Relaxed structures: GaAl3N4

Hydrostatic pressure was applied to GaAl3N4. The atoms and the lattice relaxed at each pressure.

GaAl3N4 (C2/m), at 4 GPa, relaxed in r2SCAN (VASP):
{"group": "C2/m", "cell": {"a": 9.534, "b": 2.874, "c": 4.98, "beta": 100.02}, "sites": [["Al", "2d", 0, 0.5, 0.5], ["Al", "4i", 0.249, 0.5, 0.2505], ["Ga", "2a", 0, 0, 0], ["N", "4i", 0.1261, 0, 0.3808], ["N", "4i", 0.1293, 0.5, 0.8707]]}

GaAl3N4 (C2/m), at 4 GPa, relaxed in PBEsol (VASP):
{"group": "C2/m", "cell": {"a": 9.549, "b": 2.879, "c": 4.988, "beta": 100.02}, "sites": [["Al", "2d", 0, 0.5, 0.5], ["Al", "4i", 0.2487, 0.5, 0.2503], ["Ga", "2a", 0, 0, 0], ["N", "4i", 0.1261, 0, 0.3806], ["N", "4i", 0.1291, 0.5, 0.8709]]}

GaAl3N4 (C2/m), at 8 GPa, relaxed in r2SCAN (VASP):
{"group": "C2/m", "cell": {"a": 9.491, "b": 2.861, "c": 4.958, "beta": 100.02}, "sites": [["Al", "2d", 0, 0.5, 0.5], ["Al", "4i", 0.2489, 0.5, 0.2505], ["Ga", "2a", 0, 0, 0], ["N", "4i", 0.1261, 0, 0.3808], ["N", "4i", 0.1293, 0.5, 0.8707]]}

GaAl3N4 (C2/m), at 8 GPa, relaxed in PBEsol (VASP):
{"group": "C2/m", "cell": {"a": 9.503, "b": 2.865, "c": 4.964, "beta": 100.02}, "sites": [["Al", "2d", 0, 0.5, 0.5], ["Al", "4i", 0.2487, 0.5, 0.2503], ["Ga", "2a", 0, 0, 0], ["N", "4i", 0.1261, 0, 0.3807], ["N", "4i", 0.1292, 0.5, 0.8709]]}

GaAl3N4 (C2/m), at 12 GPa, relaxed in r2SCAN (VASP):
{"group": "C2/m", "cell": {"a": 9.45, "b": 2.849, "c": 4.936, "beta": 100.02}, "sites": [["Al", "2d", 0, 0.5, 0.5], ["Al", "4i", 0.2489, 0.5, 0.2505], ["Ga", "2a", 0, 0, 0], ["N", "4i", 0.1261, 0, 0.3809], ["N", "4i", 0.1294, 0.5, 0.8707]]}

GaAl3N4 (C2/m), at 12 GPa, relaxed in PBEsol (VASP):
{"group": "C2/m", "cell": {"a": 9.461, "b": 2.852, "c": 4.942, "beta": 100.02}, "sites": [["Al", "2d", 0, 0.5, 0.5], ["Al", "4i", 0.2486, 0.5, 0.2503], ["Ga", "2a", 0, 0, 0], ["N", "4i", 0.1261, 0, 0.3807], ["N", "4i", 0.1292, 0.5, 0.8708]]}
